Relaxed structures: CsHg2

One point defect at a time was put into CsHg2: Cs vacancy; Hg interstitial. The perfect cell has 24 atoms. Its lattice was held, and the atoms relaxed.

CsHg2 (Fd-3m), relaxed in PBE (VASP):
{"group": "Fd-3m", "origin": 2, "cell": {"a": 9.773}, "sites": [["Cs", "8b", 0.125, 0.125, 0.625], ["Hg", "16c", 0, 0, 0]]}

A neutral Cs vacancy in CsHg2 (Fd-3m), 24-atom cell, relaxed in PBE (VASP):
{"group": "P-43m", "cell": {"a": 9.773}, "sites": [["Cs", "3c", 0, 0.5, 0.5], ["Cs", "4e", 0.1984, 0.1984, 0.8016], ["Hg", "4e", 0.3809, 0.3809, 0.3809], ["Hg", "12i", 0.1427, 0.1427, 0.4028]]}

A neutral Hg interstitial in CsHg2 (Fd-3m), 24-atom cell, relaxed in PBE (VASP):
25
Lattice="0 -9.7727 0 -9.7727 0 0 0 0 -9.7727" pbc="T T T"
Hg -1.153 -6.077 -8.882
Hg -6.077 -1.153 -8.882
Hg -3.685 -8.701 -8.847
Hg -8.701 -3.685 -8.847
Cs -7.317 -7.317 -7.376
Cs -2.541 -2.541 -7.344
Hg -3.124 -6.656 -6.71
Hg -6.656 -3.124 -6.71
Hg -1.128 -8.765 -6.071
Hg -8.765 -1.128 -6.071
Hg -4.961 -4.961 -5.16
Cs -0.005 -4.918 -5.004
Cs -4.918 -0.005 -5.004
Hg -8.709 -8.709 -3.616
Hg -1.136 -1.136 -3.588
Hg -6.567 -6.567 -3.28
Hg -3.302 -3.302 -3.348
Cs -2.571 -7.248 -2.634
Cs -7.248 -2.571 -2.634
Hg -6.157 -8.751 -1.246
Hg -8.751 -6.157 -1.246
Hg -1.112 -3.584 -1.242
Hg -3.584 -1.112 -1.242
Cs -4.921 -4.921 -0.041
Cs -0.01 -0.01 -0.01
